Magnetic moments of VPtAuSi3 (Pmc21)

The starting structure is that of MoPt2Si3 (Pmc21), with Mo replaced by V, and the Pt on one of its sites replaced by Au.

VASP relaxed the atoms and the lattice in PBE, with PBE PAW potentials (Si, V_pv, Pt, Au), a 520 eV cutoff, Gaussian smearing of 0.1 eV and 8×3×5 k-points along the computed cell's own vectors. The spins are collinear and spin–orbit coupling is left out, so no moment has an orbital part. An atom's moment is the part within a sphere round it, so the atoms' moments needn't add up to the cell's.

Computing times, on virtual CPUs of a shared Intel Xeon server
Method | k-points | Work | Runs | Total CPU time
PBE (VASP) | 8×3×5 | 1 cell of 12 atoms, relaxed | 7 | 4 h
A total includes any relaxation, mostly from another method's geometry, and further runs for band edges, spin states, other properties or references, whose cells and meshes can differ.

The PBE formation energy is against the pure elements, each relaxed by the same method, and has no fitted corrections. In a test on known compounds, such values lay typically 0.05 eV per atom from measured enthalpies, and over 0.18 in one case of ten. It doesn't show whether the crystal is stable against other compounds.

Property | Method and value
Net spin moment of the 12-atom cell | PBE gives 0.00 μB
Formation energy | PBE gives −0.400 eV/atom
Volume | PBE gives 14.88 Å³ per atom

In PBE the state given has no atom with a moment of 0.1 μB or more, and no gap or one of under 0.1 eV. Its spins started with sizes of 2.5 μB on V. The crystal was first relaxed from a start with parallel spins, and two other patterns of signs were then tried at that geometry. Both ended with much the same moments as the first. An order that wasn't tried may lie lower. The relaxation kept the symmetry of the atoms and their starting spins. Any distortions of under 0.02 Å were then averaged out.

The crystal is orthorhombic (Pmc21). Its 12-atom cell in extended XYZ format, in Å:
12
Lattice="3.5326 0 0 0 9.1574 0 0 0 5.5205" pbc="T T T"
Si 1.766 4.265 1.135
Si 1.766 7.131 0.892
Si 0 1.154 1.903
Si 1.766 4.892 3.895
Si 1.766 2.026 3.652
Si 0 8.003 4.663
V 0 5.573 5.507
V 0 3.584 2.747
Pt 1.766 0.353 5.496
Pt 1.766 8.804 2.736
Au 0 2.713 5.5
Au 0 6.444 2.74

Spin moments in μB, in the same order of atoms:
PBE: 0.00 0.00 0.00 0.00 0.00 0.00 0.00 0.00 0.00 0.00 0.00 0.00